Crystal record: TaAlSi (P21/m)

TaAlSi was modelled from TaAl2 (Pnma) by making a 4 + 4 superlattice of Al and Si (100) planes ({110} on the underlying cubic axes).

Method
r2SCAN: meta-GGA DFT (VASP), gave the structure
PET-OMat-S: machine-learned potential, relaxed for itself

Computing times, on virtual CPUs of a shared Intel Xeon server
Method | k-points | One run
r2SCAN (VASP) | 9×4×3 | not given
r2SCAN (GPAW) | 9×4×3 | 31 min on 8 CPUs
TM (VASP) | 9×4×3 | not given
PET-OMat-S | n/a | under 1 s on 1 CPU
One run is the wall time to compute the 24-atom cell from scratch, at fixed geometry with those k-points, plus any analysis of its bands, orbitals and charges, which differs between methods.

The density of states is a broadened average over interpolated bands, and can be 20% or more from the value at the Fermi level itself.

Structure
data_TaAlSi
_symmetry_space_group_name_H-M 'P21/m'
_symmetry_Int_Tables_number 11
_cell_length_a 8.675
_cell_length_b 3.641
_cell_length_c 11.683
_cell_angle_alpha 90
_cell_angle_beta 90.32
_cell_angle_gamma 90
loop_
_atom_site_label
_atom_site_fract_x
_atom_site_fract_y
_atom_site_fract_z
Si1 0.0518 0.25 0.7005
Al1 0.087 0.25 0.1812
Si2 0.4441 0.25 0.4355
Al2 0.5748 0.75 0.0611
Si3 0.3072 0.75 0.3252
Al3 0.725 0.25 0.1794
Si4 0.8269 0.25 0.4171
Al4 0.2465 0.75 0.0619
Ta1 0.3687 0.25 0.6565
Ta2 0.4043 0.25 0.1913
Ta3 0.128 0.25 0.4182
Ta4 0.0956 0.25 0.9305

Properties
Property | Method and value
Formation energy (eV/atom) | r2SCAN gives −0.263, PET-OMat-S gives −0.258
Volume per atom (Å³) | r2SCAN gives 15.37, PET-OMat-S gives 15.67
Bulk modulus (GPa) | PET-OMat-S gives 146
Density of states within 0.4 eV of E_F (states/eV per atom) | r2SCAN gives 0.34

It has no band gap in r2SCAN, and the states at the Fermi level are mainly Ta d.

Stability
At 0 K, PET-OMat-S finds no imaginary vibration in a supercell of 48 atoms.